Relaxed structures: FeAs

In FeAs, every As atom was replaced by P, Sb or Bi. Each began in the structure of FeAs, and the atoms and the lattice relaxed within its symmetry.

FeSb (P63/mmc), relaxed in PBE (VASP) (doubtful):
{"group": "P6_3/mmc", "cell": {"a": 3.968, "c": 5.017}, "sites": [["Fe", "2a", 0, 0, 0], ["Sb", "2c", "1/3", "2/3", 0.25]]}

FeP (Pnma), held on the lattice of FeAs, spin-polarized, relaxed in PBE (VASP):
{"group": "Pnma", "cell": {"a": 5.468, "b": 3.275, "c": 6.044}, "sites": [["Fe", "4c", 0.0064, 0.25, 0.7943], ["P", "4c", 0.202, 0.75, 0.5716]]}
